Relaxed structures from a DFT study of Ru on Be's site in BeO (P63mc)

They can include metastable forms and reference structures, such as a clean host or a free molecule. Learned potentials proposed many of the starting structures, and made any amorphous part.

A periodic cell (Be111O112Ru, charge +3, atomic moments summing to 0.9 μB), relaxed in r2SCAN:
224
Lattice="-1.3454 11.6517 -4.3705 -9.4179 6.991 4.3705 9.4179 -2.3303 8.741" pbc="T T T"
O -1.345 8.545 -2.72
O -2.697 10.859 -2.709
O 0.003 10.865 -2.717
O -4.051 13.206 -2.709
Be -1.342 10.076 -2.15
Be -2.766 12.383 -2.13
O 0.024 3.327 -0.573
O -1.358 5.468 -0.533
O -2.692 7.778 -0.533
O 0.001 7.775 -0.531
O -4.039 10.098 -0.529
O -1.346 10.1 -0.528
O 1.345 10.099 -0.531
O -5.382 12.424 -0.529
O -2.694 12.425 -0.536
O -6.718 14.75 -0.535
Ru -0.059 1.521 -0.283
Be -2.712 6.25 0.008
Be 0.003 6.245 0.013
Be -4.033 8.548 0.004
Be -1.344 8.547 0.011
Be 1.347 8.549 0.008
Be -5.376 10.877 0.006
Be -2.691 10.864 0.018
Be 0.001 10.867 0.017
Be 2.685 10.875 0.004
Be -6.722 13.205 0.003
Be -4.044 13.206 0.016
Be -1.344 13.2 0.012
Be -8.053 15.498 0.006
Be -5.38 15.533 0.007
Be -1.466 4.012 0.064
Be -9.367 17.697 0.062
O -6.709 8.552 1.63
O -8.056 10.886 1.631
O -1.346 13.202 1.646
O 0.004 1.556 1.667
O -4.035 3.883 1.65
O -1.351 3.892 1.657
O 1.352 3.892 1.664
O -5.381 6.214 1.653
O -2.69 6.218 1.655
O 0.001 6.216 1.658
O 2.692 6.217 1.656
O -4.029 8.546 1.651
O -1.342 8.545 1.656
O 1.345 8.545 1.656
O 4.038 8.546 1.656
O -5.38 10.875 1.656
O -2.69 10.875 1.653
O -0.003 10.874 1.653
O 2.683 10.874 1.652
O -9.417 13.205 1.655
O -6.721 13.209 1.652
O -4.035 13.203 1.652
O -8.069 15.532 1.653
O -5.38 15.536 1.652
Be 1.404 0.738 2.228
Be -2.708 3.119 2.219
Be 2.709 3.114 2.219
Be -0.002 3.175 2.229
Be -4.032 5.441 2.19
Be 4.034 5.433 2.188
Be -1.347 5.47 2.208
Be 1.349 5.467 2.209
Be -5.346 7.764 2.175
Be -2.682 7.775 2.189
Be 0 7.777 2.192
Be 2.683 7.77 2.188
Be -6.706 10.109 2.171
Be -4.027 10.1 2.187
Be -1.346 10.098 2.191
Be 1.334 10.097 2.186
Be 3.998 10.091 2.175
Be -5.376 12.432 2.187
Be -2.689 12.425 2.189
Be -0.002 12.423 2.188
Be -8.058 12.461 2.177
Be -9.412 14.76 2.193
Be -6.719 14.761 2.189
Be -4.043 14.751 2.182
Be -8.048 17.07 2.206
O 1.346 0.773 3.834
O 4.038 0.775 3.841
O -2.688 3.105 3.842
O -0.001 3.105 3.836
O 2.689 3.101 3.845
O 5.38 3.105 3.839
O -6.707 5.41 3.834
O -4.029 5.433 3.837
O -1.341 5.437 3.848
O 1.34 5.436 3.849
O 4.026 5.422 3.837
O -7.872 7.676 3.794
O 5.356 7.729 3.837
O -5.348 7.765 3.835
O -2.68 7.765 3.838
O -0.001 7.763 3.846
O 2.683 7.762 3.839
O 6.493 9.961 3.834
O -6.729 10.096 3.847
O -4.032 10.097 3.839
O -1.348 10.097 3.838
O 1.329 10.095 3.837
O 3.991 10.094 3.837
O -5.38 12.431 3.84
O -2.69 12.428 3.838
O -0.001 12.427 3.837
O -8.057 12.459 3.839
O -6.722 14.77 3.839
O -4.038 14.757 3.833
Be -2.691 15.495 4.332
Be 2.696 1.551 4.384
Be 5.375 1.56 4.37
Be -1.35 3.884 4.38
Be 1.352 3.881 4.378
Be 4.035 3.875 4.377
Be -5.355 6.201 4.379
Be -2.69 6.216 4.37
Be 0 6.217 4.373
Be 2.69 6.21 4.37
Be 5.359 6.166 4.376
Be 6.677 8.332 4.445
Be -1.342 8.55 4.366
Be 1.339 8.545 4.366
Be 4.006 8.526 4.379
Be -6.557 8.596 4.437
Be -3.995 8.55 4.375
Be -5.341 10.896 4.378
Be -2.684 10.876 4.371
Be -0.012 10.874 4.37
Be 2.637 10.877 4.375
Be 5.173 10.936 4.445
Be -7.94 10.996 4.44
Be -6.702 13.24 4.378
Be -4.031 13.201 4.367
Be -1.345 13.191 4.365
Be 1.338 13.2 4.367
Be -5.382 15.539 4.367
O 6.71 -0.77 6.003
O 2.69 1.549 6.024
O 5.383 1.552 6.027
O -1.346 3.88 6.024
O 1.346 3.878 6.022
O 4.036 3.879 6.024
O 6.724 3.889 6.021
O -5.381 6.213 6.023
O -2.692 6.213 6.024
O 2.693 6.211 6.022
O 5.378 6.209 6.022
O -6.718 8.545 6.031
O -4.033 8.544 6.022
O -1.345 8.547 6.021
O 1.346 8.547 6.021
O 4.034 8.542 6.023
O -5.383 10.871 6.022
O -2.692 10.875 6.023
O -0.003 10.875 6.022
O 2.686 10.872 6.022
O -4.039 13.198 6.02
O -1.345 13.205 6.025
O 1.349 13.198 6.019
O -2.693 15.516 6.002
O -0.001 6.213 6.057
Be 6.711 0.79 6.537
Be 0.001 3.094 6.546
Be 8.062 3.14 6.546
Be -1.371 5.422 6.515
Be 1.372 5.419 6.515
Be -2.69 7.773 6.546
Be -0.001 7.8 6.514
Be 2.687 7.765 6.548
Be -1.349 10.106 6.55
Be -4.062 14.729 6.545
Be -1.342 14.736 6.536
Be 4.028 0.774 6.554
Be 2.696 3.096 6.553
Be 5.378 3.111 6.554
Be -4.037 5.431 6.553
Be 4.038 5.426 6.555
Be 6.722 5.437 6.561
Be 5.352 7.743 6.58
Be -5.354 7.757 6.576
Be -4.03 10.099 6.56
Be 1.337 10.104 6.553
Be 4.001 10.083 6.58
Be -2.693 12.421 6.552
Be 0.002 12.42 6.552
Be 2.688 12.422 6.559
O 4.035 0.775 8.209
O 6.744 0.767 8.217
O 0.002 3.101 8.198
O 2.694 3.104 8.205
O 5.383 3.11 8.21
O -4.038 5.439 8.203
O -1.345 5.437 8.225
O 1.347 5.435 8.214
O 4.039 5.436 8.204
O -2.693 7.771 8.2
O 0.001 7.769 8.216
O 2.695 7.769 8.199
O -1.346 10.101 8.205
O 1.347 10.099 8.204
O -2.692 12.427 8.209
O 0.003 12.426 8.209
O -1.345 14.775 8.215
Be 0.005 6.216 8.378
Be 5.34 1.58 8.749
Be 1.348 3.852 8.711
Be 4.034 3.886 8.738
Be -2.724 6.233 8.703
Be 2.719 6.227 8.713
Be -1.369 8.562 8.711
Be 1.372 8.561 8.713
Be -2.696 10.87 8.739
Be 0.002 10.87 8.738
Be -1.342 13.155 8.749
O 1.349 3.866 10.373
O -1.357 8.555 10.375
Be -1.432 5.387 10.697
O -0.005 6.211 10.727
Be 1.452 5.378 10.791
Be 0.003 7.887 10.788
Be 2.714 3.079 10.914

A periodic cell (Be51O52Ru, charge -2, atomic moments summing to 1.9 μB), relaxed in r2SCAN:
104
Lattice="6.7271 6.991 0 -2.6908 9.3213 0 4.0363 2.3303 8.741" pbc="T T T"
Be 5.427 10.713 0.046
Ru -0.099 1.62 0.082
Be 4.34 8.672 0.086
O 1.337 3.899 1.643
O 4.018 3.878 1.648
O -0.009 6.22 1.648
O 2.686 6.228 1.649
O 5.355 6.222 1.646
O -1.351 8.551 1.645
O 1.323 8.553 1.645
O 3.991 8.568 1.717
O -0.005 10.872 1.651
O 2.688 10.89 1.655
O 5.351 10.927 1.714
O 4.012 13.231 1.652
O 6.737 8.544 2.126
Be 2.666 3.104 2.175
Be 1.337 5.449 2.164
Be 4.019 5.442 2.172
Be -0.009 7.772 2.166
Be 2.671 7.784 2.169
Be 5.357 7.796 2.218
Be -1.338 10.09 2.242
Be 1.343 10.1 2.166
Be 4.03 10.115 2.214
Be 6.696 10.114 2.213
Be 2.678 12.438 2.178
Be 5.364 12.455 2.181
Be 4.02 14.786 2.162
O 2.676 3.105 3.831
O 4.022 5.433 3.827
O 1.334 5.454 3.81
O -0.005 7.767 3.826
O 2.667 7.778 3.831
O 1.351 10.095 3.812
O 2.681 12.435 3.829
O 5.37 12.455 3.835
O 4.032 14.775 3.809
O 8.116 7.732 3.899
O 5.319 7.753 3.9
O 4.031 10.106 3.856
O 6.71 10.166 3.903
Be 2.67 6.229 4.347
Be 6.718 8.558 4.33
Be 1.324 3.91 4.372
Be 4.022 3.885 4.371
Be 5.378 6.223 4.361
Be 1.336 8.545 4.367
Be 4.013 8.543 4.396
Be 0.007 10.858 4.366
Be 2.686 10.868 4.359
Be 5.37 10.9 4.397
Be 4.034 13.227 4.35
Be 6.719 13.214 4.362
Be 5.383 15.528 4.385
O 4.036 3.885 6.02
O 2.664 6.233 5.962
O 5.42 6.224 5.969
O 1.333 8.542 6.011
O 4.027 8.54 6.035
O 6.735 8.558 6.007
O 2.678 10.844 5.975
O 5.355 10.893 6.033
O 8.055 10.91 5.983
O 4.054 13.224 5.968
O 6.72 13.216 6.001
O 5.382 15.52 6.021
O 6.734 17.833 5.971
Be 2.631 3.075 6.507
Be 4.041 5.507 6.499
Be 8.064 7.765 6.548
Be 1.337 10.098 6.544
Be 2.737 12.398 6.526
Be 8.07 12.44 6.545
Be 4.032 14.752 6.541
Be 2.681 7.762 6.591
Be 5.397 7.78 6.555
Be 4.027 10.092 6.575
Be 6.726 10.114 6.596
Be 5.381 12.436 6.565
Be 6.724 14.758 6.557
O 4.08 5.857 7.999
O 9.078 9.85 8.007
O 3.023 12.23 8.039
O 6.721 5.415 8.188
O 8.031 7.685 8.198
O 2.646 7.83 8.211
O 5.428 7.821 8.203
O 4.042 10.038 8.209
O 6.644 10.099 8.192
O 5.45 12.446 8.207
O 8.049 12.48 8.163
O 6.718 14.767 8.204
O 8.055 17.096 8.188
Be 5.396 6.271 8.701
Be 4.027 8.519 8.717
Be 9.362 8.504 8.705
Be 6.736 8.601 8.712
Be 2.718 10.86 8.707
Be 5.387 10.865 8.713
Be 4.06 13.169 8.711
Be 6.751 13.21 8.731
Be 5.357 15.507 8.728
Be 8.068 15.548 8.73

A periodic cell (Be51O52Ru, charge -2, atomic moments summing to 1.9 μB), relaxed in r2SCAN:
104
Lattice="6.7271 6.991 0 -2.6908 9.3213 0 4.0363 2.3303 8.741" pbc="T T T"
Be 1.378 3.956 0.008
Be 5.343 6.167 0.003
Be 5.348 10.954 0.013
Be 1.325 13.174 0
Be 3.993 13.243 0.005
O 1.36 3.913 1.669
O 4.028 3.871 1.661
O 0 6.207 1.655
O 2.704 6.232 1.662
O 5.37 6.201 1.666
O -1.346 8.522 1.662
O 1.335 8.545 1.654
O 4.032 8.551 1.668
O -0.006 10.863 1.665
O 2.69 10.876 1.657
O 5.361 10.909 1.674
O 4.017 13.216 1.663
O 6.723 8.512 1.97
Be 2.672 3.094 2.183
Be 1.35 5.447 2.185
Be 4.032 5.434 2.188
Be -0.003 7.761 2.181
Be 2.694 7.782 2.18
Be 5.382 7.768 2.216
Be -1.359 10.087 2.213
Be 1.338 10.097 2.174
Be 4.045 10.097 2.187
Be 6.723 10.07 2.154
Be 2.685 12.424 2.186
Be 5.375 12.439 2.192
Be 4.028 14.768 2.189
O 2.677 3.095 3.826
O 1.34 5.448 3.829
O 4.027 5.431 3.831
O -0.001 7.76 3.835
O 2.681 7.776 3.834
O 1.349 10.09 3.821
O 4.041 10.093 3.84
O 2.693 12.419 3.824
O 5.376 12.438 3.841
O 4.034 14.759 3.833
O 8.097 7.738 3.884
O 5.343 7.751 3.888
O 6.72 10.133 3.875
Be 6.727 8.551 4.347
Be 1.335 3.89 4.374
Be 4.026 3.871 4.359
Be 2.681 6.22 4.363
Be 5.377 6.212 4.381
Be 1.339 8.544 4.371
Be 4.028 8.539 4.393
Be 0.001 10.861 4.376
Be 2.69 10.861 4.364
Be 5.382 10.88 4.385
Be 4.031 13.208 4.371
Be 6.723 13.205 4.376
Be 5.382 15.527 4.388
O 4.034 3.85 5.954
O 2.658 6.237 5.979
O 5.414 6.224 5.993
O 1.329 8.541 6.011
O 4.032 8.534 6.036
O 9.421 8.513 5.992
O 6.74 8.559 6.019
O 2.684 10.83 5.982
O 5.365 10.881 6.032
O 8.059 10.898 6.003
O 4.046 13.209 5.996
O 6.717 13.209 6.015
O 5.381 15.521 6.023
Be 2.66 3.089 6.571
Be 4.035 5.509 6.574
Be 2.675 7.775 6.58
Be 5.403 7.776 6.577
Be 8.073 7.761 6.564
Be 1.337 10.099 6.551
Be 4.029 10.087 6.578
Be 6.73 10.113 6.575
Be 2.71 12.399 6.564
Be 5.373 12.433 6.579
Be 8.079 12.435 6.556
Be 4.024 14.747 6.561
Be 6.718 14.755 6.56
O 4.032 6.092 8.063
O 9.096 9.841 8.103
O 2.992 12.154 8.095
O 6.738 5.436 8.197
O 8.044 7.683 8.213
O 2.6 7.884 8.217
O 5.477 7.869 8.216
O 4.066 10.022 8.216
O 6.691 10.145 8.214
O 5.427 12.443 8.213
O 8.055 12.473 8.192
O 6.713 14.76 8.211
O 8.047 17.093 8.202
Ru 4.033 4.128 8.512
Be 4.053 8.517 8.726
Be 6.769 8.599 8.734
Be 2.712 10.809 8.74
Be 5.367 10.883 8.728
Be 8.126 10.888 8.736
Be 3.968 13.186 8.738
Be 6.724 13.207 8.737

A periodic cell (Be51O52Ru, charge -4), relaxed in r2SCAN:
104
Lattice="6.7271 6.991 0 -2.6908 9.3213 0 4.0363 2.3303 8.741" pbc="T T T"
Be 5.401 6.269 0.005
Be 1.275 3.554 0.084
Be -1.575 8.793 0.065
Be 5.464 10.619 0.055
Be -0.378 10.999 0.111
Ru 0.128 1.614 0.198
O 1.406 3.948 1.734
O 4.048 3.874 1.66
O 0.01 6.213 1.662
O 2.701 6.231 1.663
O 5.346 6.193 1.687
O -1.322 8.487 1.705
O 1.342 8.543 1.658
O 4 8.542 1.678
O 0.092 10.885 1.731
O 2.724 10.873 1.66
O 5.359 10.926 1.694
O 4.029 13.223 1.658
Be -1.409 10.133 1.926
Be 6.74 10.037 1.96
Be 2.696 3.1 2.218
Be 4.022 5.423 2.176
Be 1.35 5.455 2.175
Be 0.005 7.763 2.171
Be 2.673 7.778 2.172
O 6.618 8.497 2.214
Be 1.368 10.089 2.172
Be 4.065 10.094 2.193
Be 2.703 12.424 2.168
Be 5.394 12.445 2.169
Be 4.039 14.779 2.186
Be 5.308 7.738 2.264
O 4.02 5.42 3.831
O 1.34 5.462 3.83
O 0.009 7.76 3.846
O 2.67 7.778 3.83
O 1.368 10.079 3.828
O 4.051 10.086 3.838
O 2.699 12.423 3.821
O 5.389 12.444 3.826
O 4.037 14.77 3.82
O 2.696 3.104 3.858
O 5.277 7.721 3.936
O 8.113 7.743 3.954
O 6.726 10.155 3.952
Be 2.667 6.229 4.344
Be 6.736 8.554 4.275
Be 2.701 10.844 4.342
Be 4.063 13.224 4.335
Be 1.322 3.896 4.37
Be 4.027 3.873 4.363
Be 5.384 6.208 4.376
Be 1.339 8.542 4.378
Be 4.014 8.537 4.424
Be -0.005 10.847 4.367
Be 5.402 10.877 4.391
Be 6.727 13.21 4.377
Be 5.395 15.559 4.378
O 2.654 6.241 5.94
O 2.684 10.825 5.937
O 4.083 13.237 5.927
O 4.045 3.886 5.981
O 5.438 6.21 5.965
O 1.339 8.541 6.018
O 4.024 8.539 6.044
O 6.734 8.552 6.034
O 5.358 10.887 6.034
O 8.067 10.909 5.997
O 6.732 13.213 6.014
O 5.402 15.524 6.032
O 6.75 17.85 5.997
Be 4.045 5.498 6.447
Be 2.757 12.401 6.426
Be 2.66 3.092 6.536
Be 8.082 12.437 6.548
Be 2.695 7.764 6.611
Be 5.401 7.763 6.608
Be 8.073 7.775 6.565
Be 1.35 10.102 6.551
Be 4.025 10.102 6.622
Be 6.72 10.099 6.57
Be 5.376 12.43 6.613
Be 4.055 14.752 6.553
Be 6.732 14.756 6.57
O 4.023 5.844 7.903
O 3.052 12.233 7.879
O 9.114 9.932 8.043
O 6.78 5.444 8.168
O 8.059 7.713 8.216
O 5.418 7.833 8.207
O 2.657 7.853 8.208
O 4.081 10.05 8.211
O 6.696 10.108 8.216
O 5.517 12.399 8.192
O 8.089 12.43 8.179
O 6.745 14.759 8.212
O 8.039 17.093 8.181
Be 4.053 8.542 8.707
Be 6.72 8.545 8.713
Be 5.355 10.889 8.704
Be 8.096 10.869 8.729
Be 6.748 13.189 8.726
Be 5.376 15.519 8.728
Be 8.094 15.558 8.731

A periodic cell (Be51O52Ru, charge +3, net moment 1 μB), relaxed in HSE06:
104
Lattice="6.7271 6.991 0 -2.6908 9.3213 0 4.0363 2.3303 8.741" pbc="T T T"
Be 0.012 6.208 0.011
Be 2.684 6.23 0.012
Be 1.321 8.538 0.013
Be 2.696 10.89 0.008
Be 1.351 13.186 0.01
Be 4.028 13.203 0.007
Be 1.467 3.989 0.065
Be 5.336 6.022 0.075
Be -1.309 8.387 0.063
Be 3.841 8.612 0.078
Be 0.151 10.913 0.065
Be 5.274 10.994 0.063
O 6.733 8.55 1.648
O 1.354 3.89 1.664
O 4.033 3.88 1.681
O 0.002 6.215 1.652
O 2.689 6.22 1.655
O 5.373 6.204 1.664
O -1.346 8.535 1.655
O 1.341 8.545 1.653
O 4.022 8.55 1.663
O 0.008 10.875 1.664
O 2.698 10.873 1.651
O 5.377 10.885 1.655
O 4.037 13.209 1.651
Be 2.68 3.097 2.19
Be 1.341 5.461 2.202
Be 4.013 5.451 2.183
Be 5.317 7.739 2.23
Be 0.015 7.757 2.209
Be 2.665 7.766 2.211
Be -1.299 10.059 2.216
Be 1.364 10.083 2.201
Be 4.031 10.107 2.216
Be 6.719 10.16 2.217
Be 2.716 12.415 2.167
Be 5.389 12.45 2.205
Be 4.042 14.746 2.212
O 1.343 5.443 3.835
O 0.001 7.768 3.843
O 2.69 7.769 3.841
O 5.384 7.77 3.829
O 8.07 7.766 3.827
O 1.349 10.093 3.834
O 4.039 10.097 3.84
O 6.725 10.099 3.827
O 2.694 12.428 3.846
O 5.385 12.43 3.837
O 4.041 14.76 3.836
O 2.693 3.107 3.861
O 4.036 5.436 3.852
Be 4.045 3.884 4.047
Be 1.316 3.907 4.347
Be 0.004 10.839 4.347
Be 2.667 6.231 4.357
Be 5.408 6.223 4.357
Be 1.342 8.54 4.374
Be 4.031 8.546 4.377
Be 6.729 8.549 4.374
Be 2.692 10.849 4.354
Be 5.375 10.881 4.375
Be 4.062 13.216 4.354
Be 6.724 13.213 4.374
Be 5.389 15.529 4.375
O 2.682 6.227 6.008
O 5.401 6.224 6.003
O 4.04 8.539 6.023
O 9.413 8.528 6.003
O 1.342 8.551 6.027
O 6.733 8.55 6.022
O 2.691 10.86 6.006
O 5.376 10.878 6.022
O 8.056 10.886 6.002
O 4.054 13.212 6.005
O 6.735 13.209 6.028
O 5.382 15.533 6.026
Be 2.605 3.06 6.329
O 4.03 3.883 6.373
Be 4.041 5.558 6.425
Be 2.796 12.37 6.429
Be 8.055 7.748 6.546
Be 2.683 7.793 6.543
Be 5.392 7.788 6.544
Be 1.345 10.086 6.536
Be 4.049 10.08 6.542
Be 6.701 10.098 6.544
Be 5.408 12.426 6.545
Be 8.065 12.443 6.536
Be 4.053 14.762 6.541
Be 6.729 14.76 6.551
O 6.724 5.424 8.224
O 4.059 5.638 8.172
O 8.05 7.735 8.217
O 2.679 7.795 8.207
O 5.396 7.782 8.208
O 9.205 9.975 8.211
O 4.039 10.078 8.204
O 6.694 10.101 8.207
O 2.868 12.348 8.171
O 5.412 12.427 8.211
O 8.099 12.421 8.216
O 6.729 14.761 8.219
O 8.064 17.113 8.216
Ru 3.977 3.857 8.455

A periodic cell (Be51O52Ru, charge +2), relaxed in HSE06:
104
Lattice="6.7271 6.991 0 -2.6908 9.3213 0 4.0363 2.3303 8.741" pbc="T T T"
Be 1.436 3.982 0.046
Be 5.325 6.085 0.047
Be 0.01 6.209 0.007
Be 2.688 6.224 0.009
Be -1.303 8.414 0.045
Be 1.335 8.534 0.008
Be 3.902 8.569 0.045
Be 0.139 10.887 0.047
Be 2.709 10.882 0.008
Be 5.302 10.984 0.045
Be 1.346 13.183 0.008
Be 4.021 13.212 0.008
O 1.353 3.885 1.658
O 4.034 3.877 1.664
O 0.002 6.213 1.65
O 2.693 6.213 1.657
O 5.372 6.205 1.658
O -1.345 8.536 1.652
O 1.344 8.542 1.65
O 4.029 8.545 1.652
O 6.727 8.543 1.706
O 0.008 10.872 1.658
O 2.698 10.875 1.654
O 5.381 10.882 1.653
O 4.032 13.206 1.654
Be 2.693 3.102 2.197
Be 4.021 5.433 2.194
Be 1.343 5.452 2.197
Be 0.012 7.759 2.201
Be 2.678 7.764 2.2
Be 5.347 7.751 2.216
Be -1.315 10.073 2.216
Be 1.361 10.084 2.197
Be 4.035 10.1 2.201
Be 6.725 10.134 2.217
Be 2.697 12.422 2.185
Be 5.386 12.443 2.198
Be 4.037 14.75 2.2
O 1.343 5.439 3.832
O 0.001 7.765 3.839
O 2.691 7.767 3.836
O 5.379 7.765 3.834
O 8.073 7.762 3.834
O 1.347 10.091 3.832
O 4.04 10.094 3.833
O 6.726 10.099 3.834
O 5.384 12.427 3.834
O 4.04 14.759 3.832
O 2.696 3.107 3.86
O 4.036 5.426 3.861
O 2.685 12.429 3.859
Be 4.037 3.879 4.247
Be 1.327 3.897 4.358
Be 2.672 6.226 4.356
Be 5.401 6.22 4.359
Be 1.343 8.54 4.369
Be 4.033 8.542 4.372
Be 6.728 8.544 4.372
Be 0.002 10.849 4.357
Be 2.693 10.85 4.354
Be 5.377 10.877 4.371
Be 4.056 13.212 4.353
Be 6.726 13.207 4.37
Be 5.387 15.527 4.372
O 2.678 6.23 6.003
O 5.401 6.224 6.002
O 1.339 8.549 6.022
O 4.039 8.537 6.02
O 6.731 8.547 6.019
O 9.409 8.521 6.001
O 2.692 10.851 6.001
O 5.375 10.874 6.02
O 8.051 10.883 6.001
O 4.059 13.207 6.001
O 6.735 13.206 6.022
O 5.38 15.525 6.022
O 4.035 3.881 6.28
Be 4.038 5.552 6.453
Be 8.057 7.743 6.545
Be 2.68 7.791 6.544
Be 5.392 7.784 6.544
Be 9.314 10.038 6.451
Be 1.34 10.088 6.54
Be 4.046 10.078 6.543
Be 6.704 10.097 6.544
Be 2.792 12.367 6.451
Be 5.409 12.424 6.544
Be 8.069 12.435 6.539
Be 4.047 14.754 6.54
Be 6.728 14.757 6.552
O 4.041 5.685 8.146
O 9.196 9.969 8.144
O 2.909 12.304 8.146
O 6.711 5.413 8.215
O 8.046 7.728 8.21
O 2.671 7.806 8.207
O 5.399 7.789 8.206
O 4.047 10.069 8.203
O 6.696 10.096 8.204
O 5.428 12.423 8.208
O 8.103 12.42 8.212
O 6.727 14.757 8.214
O 8.062 17.115 8.214
Ru 4.036 3.878 8.47

A periodic cell (Be51O52Ru, charge +1, net moment 1 μB), relaxed in HSE06:
104
Lattice="6.7271 6.991 0 -2.6908 9.3213 0 4.0363 2.3303 8.741" pbc="T T T"
Be 1.432 3.995 0.028
Be 5.31 6.084 0.03
Be 0.015 6.227 0.002
Be 2.699 6.228 0.005
Be -1.325 8.472 0.022
Be 1.323 8.543 0.005
Be 3.921 8.513 0.024
Be 0.084 10.875 0.025
Be 2.724 10.869 0.009
Be 5.369 11.001 0.024
Be 1.342 13.16 0.009
Be 4.022 13.22 0.008
O -1.35 8.54 1.65
O 4.03 8.541 1.648
O 5.39 10.889 1.648
O 1.361 3.895 1.661
O 4.037 3.869 1.668
O 0.003 6.217 1.651
O 2.7 6.217 1.66
O 5.37 6.198 1.663
O 1.34 8.544 1.652
O 6.712 8.552 1.729
O 0.005 10.873 1.657
O 2.704 10.872 1.654
O 4.032 13.206 1.659
Be 2.694 3.103 2.198
Be 4.028 5.426 2.199
Be 1.349 5.451 2.194
Be 0.002 7.766 2.193
Be 2.682 7.767 2.195
Be 5.359 7.753 2.209
Be -1.336 10.086 2.199
Be 1.355 10.09 2.188
Be 4.045 10.098 2.189
Be 6.732 10.125 2.208
Be 2.694 12.424 2.193
Be 5.386 12.443 2.195
Be 4.035 14.755 2.193
O 1.346 5.443 3.834
O 0.002 7.765 3.837
O 2.691 7.771 3.834
O 5.376 7.766 3.839
O 8.072 7.76 3.833
O 1.349 10.092 3.827
O 4.04 10.098 3.831
O 6.726 10.106 3.84
O 5.384 12.431 3.836
O 4.041 14.756 3.83
O 2.696 3.107 3.863
O 4.035 5.425 3.865
O 2.68 12.432 3.865
Be 4.03 3.883 4.335
Be 1.333 3.895 4.362
Be 2.68 6.226 4.362
Be 5.4 6.22 4.359
Be 1.343 8.543 4.368
Be 4.035 8.546 4.371
Be 6.729 8.546 4.366
Be 0 10.851 4.355
Be 2.69 10.859 4.361
Be 5.377 10.879 4.371
Be 4.048 13.21 4.363
Be 6.729 13.207 4.373
Be 5.385 15.527 4.369
O 2.683 6.24 6.003
O 5.417 6.237 5.992
O 1.341 8.547 6.017
O 4.041 8.545 6.021
O 9.407 8.504 5.989
O 6.738 8.552 6.016
O 2.686 10.859 6.006
O 5.37 10.878 6.019
O 8.048 10.881 6.002
O 4.052 13.206 6.007
O 6.741 13.201 6.027
O 5.385 15.517 6.018
O 4.014 3.894 6.229
Be 4.056 5.584 6.498
Be 2.682 7.797 6.549
Be 9.294 10.009 6.497
Be 1.337 10.089 6.547
Be 6.701 10.101 6.548
Be 2.771 12.38 6.508
Be 8.086 12.428 6.544
Be 4.047 14.754 6.549
Be 8.058 7.732 6.552
Be 5.401 7.794 6.553
Be 4.038 10.089 6.551
Be 5.404 12.427 6.553
Be 6.733 14.752 6.554
O 4.105 5.811 8.131
O 9.112 9.853 8.129
O 6.722 5.415 8.21
O 8.031 7.68 8.211
O 2.667 7.833 8.205
O 5.421 7.833 8.207
O 4.036 10.084 8.204
O 6.67 10.106 8.203
O 2.881 12.322 8.16
O 5.431 12.428 8.211
O 8.15 12.396 8.212
O 6.738 14.742 8.213
O 8.054 17.1 8.209
Ru 3.937 3.934 8.459

A periodic cell (Be51O52Ru, net moment 2 μB), relaxed in HSE06:
104
Lattice="6.7271 6.991 0 -2.6908 9.3213 0 4.0363 2.3303 8.741" pbc="T T T"
Be 1.383 3.968 0.01
Be 5.305 6.14 0.011
Be 2.695 6.23 0.003
Be -1.292 8.469 0.006
Be 3.942 8.536 0.006
Be 0.099 10.85 0.011
Be 2.728 10.88 0.005
Be 5.354 10.975 0.008
Be 1.329 13.17 0.007
Be 4.012 13.236 0.006
O 1.355 3.888 1.659
O 4.032 3.874 1.667
O 0.001 6.209 1.653
O 2.697 6.218 1.663
O 5.367 6.205 1.66
O -1.345 8.537 1.65
O 1.338 8.546 1.654
O 4.026 8.549 1.651
O 6.725 8.544 1.746
O 0.009 10.873 1.66
O 2.7 10.882 1.661
O 5.381 10.887 1.652
O 4.025 13.212 1.661
Be 2.692 3.103 2.199
Be 1.346 5.443 2.188
Be 4.029 5.428 2.202
Be 0.001 7.764 2.188
Be 2.685 7.771 2.188
Be 5.371 7.766 2.195
Be -1.341 10.091 2.195
Be 1.353 10.094 2.188
Be 4.042 10.1 2.186
Be 6.726 10.107 2.195
Be 2.687 12.43 2.2
Be 5.381 12.436 2.188
Be 4.032 14.763 2.185
O 1.344 5.442 3.83
O 0 7.766 3.835
O 2.688 7.771 3.833
O 5.372 7.764 3.841
O 8.077 7.76 3.841
O 1.347 10.094 3.83
O 4.041 10.096 3.833
O 6.725 10.108 3.841
O 5.382 12.431 3.832
O 4.038 14.762 3.829
O 2.697 3.11 3.867
O 4.034 5.421 3.868
O 2.68 12.433 3.868
Be 1.332 3.894 4.366
Be 4.033 3.88 4.403
Be 2.68 6.223 4.363
Be 5.391 6.219 4.366
Be 1.342 8.544 4.367
Be 4.035 8.541 4.372
Be 6.727 8.547 4.364
Be -0.001 10.859 4.365
Be 2.692 10.859 4.362
Be 5.378 10.879 4.371
Be 4.047 13.213 4.362
Be 6.728 13.207 4.367
Be 5.383 15.532 4.37
O 2.672 6.24 5.995
O 5.408 6.23 5.998
O 4.037 8.534 6.019
O 9.407 8.516 5.997
O 1.334 8.552 6.014
O 6.734 8.553 6.016
O 2.692 10.843 5.996
O 5.369 10.879 6.019
O 8.045 10.891 5.998
O 4.066 13.21 5.995
O 6.737 13.211 6.014
O 5.38 15.522 6.016
O 4.035 3.883 6.207
Be 4.037 5.572 6.54
Be 9.3 10.032 6.541
Be 2.806 12.36 6.538
Be 8.059 7.741 6.557
Be 2.674 7.792 6.558
Be 5.398 7.784 6.558
Be 1.336 10.1 6.551
Be 4.041 10.076 6.558
Be 6.704 10.104 6.556
Be 5.41 12.431 6.558
Be 8.077 12.436 6.55
Be 4.039 14.751 6.552
Be 6.726 14.759 6.556
O 4.038 5.852 8.125
O 9.055 9.89 8.125
O 3.052 12.22 8.123
O 6.714 5.41 8.206
O 8.028 7.687 8.208
O 2.642 7.845 8.207
O 5.424 7.821 8.206
O 4.061 10.036 8.203
O 6.659 10.105 8.203
O 5.471 12.431 8.208
O 8.101 12.432 8.203
O 6.726 14.759 8.211
O 8.053 17.114 8.205
Ru 4.033 3.884 8.465
Be 4.047 8.533 8.739
Be 5.365 10.87 8.74
